Crystal record: MnSiN2 (R-3m)

This crystal was modelled from MnCN2 (R-3m) by replacing C by Si.

Method
r2SCAN: meta-GGA DFT (VASP), gave the structure
PBEsol: plane-wave DFT (VASP), relaxed for itself
PBEsol+SOC: plane-wave DFT (VASP), at the r2SCAN geometry

Computing times, on virtual CPUs of a shared Intel Xeon server
Method | k-points | One run
r2SCAN (VASP) | 14×14×14 | not given
PBEsol (VASP) | 14×14×14 | not given
PBEsol+SOC (VASP) | 14×14×14 | not given
PBEsol+DMFT (w2dynamics) | 20×20×20 | 6.2 min on 8 CPUs
One run is the wall time to compute the 8-atom cell from scratch, at fixed geometry with those k-points, plus any analysis of its bands, orbitals and charges, which differs between methods. DMFT's k-points and times are for primitive cells, which can have fewer atoms, and one run covers its bands and all the iterations of its loop.

The cell's proportions changed by 38% as it relaxed. A machine-learned potential finds that this structure, once disturbed, distorts and gains at least 53 meV per atom. r2SCAN tends to overstate a metal's moments. The formation energy's elemental references include antiferromagnetic fcc Mn. The density of states is a broadened average over interpolated bands, and can be 20% or more from the value at the Fermi level itself. Bulk MnSiN2 was computed with one antiparallel order, which can lower its symmetry. At its relaxed geometry under PBEsol, the parallel order ends about 40 meV per magnetic atom lower, so the moment, gap and stability given are not the ground state's.

Properties
Property | Method and value
Formation energy (eV/atom) | r2SCAN gives −0.321, PBEsol gives −0.277
Volume per atom (Å³) | r2SCAN gives 10.05, PBEsol gives 9.69
Density of states within 0.4 eV of E_F (states/eV per atom) | r2SCAN gives 0.23, PBEsol gives 0.53, PBEsol+SOC gives 0.44

It has no band gap in r2SCAN, and the states at the Fermi level are mainly N p and Mn d. The machine-learned potential SevenNet-l3i5 disagrees on the volume per atom, giving 11.12 Å³. Dynamical mean-field theory (PBEsol+DMFT in w2dynamics; U = 6.8 eV and J = 0.76 eV on Mn d; a static U of 6 eV on N p) describes the paramagnet at 600 K. Such results depend on U and J, and some true Mott insulators stay metals. The paramagnet is a bad metal, in which d electrons of Mn scatter too strongly to form quasiparticles, so it has no mass enhancement. It has unscreened d moments of up to 2.9 μB.

Experiment
A sample of this composition has been made, with a cell that fits Pna21 (Kautzsch et al., 2023).

Stability
At 0 K, the machine-learned potential SevenNet-l3i5 finds it unstable, with imaginary vibration in a supercell of 32 atoms (down to 271i cm⁻¹).

Structure
Trigonal, R-3m (No. 166, hexagonal axes), with a = 2.873 Å, c = 16.878 Å
Si 3b (0, 0, 1/2)
N 6c (0, 0, 0.3960)
Mn 3a (0, 0, 0)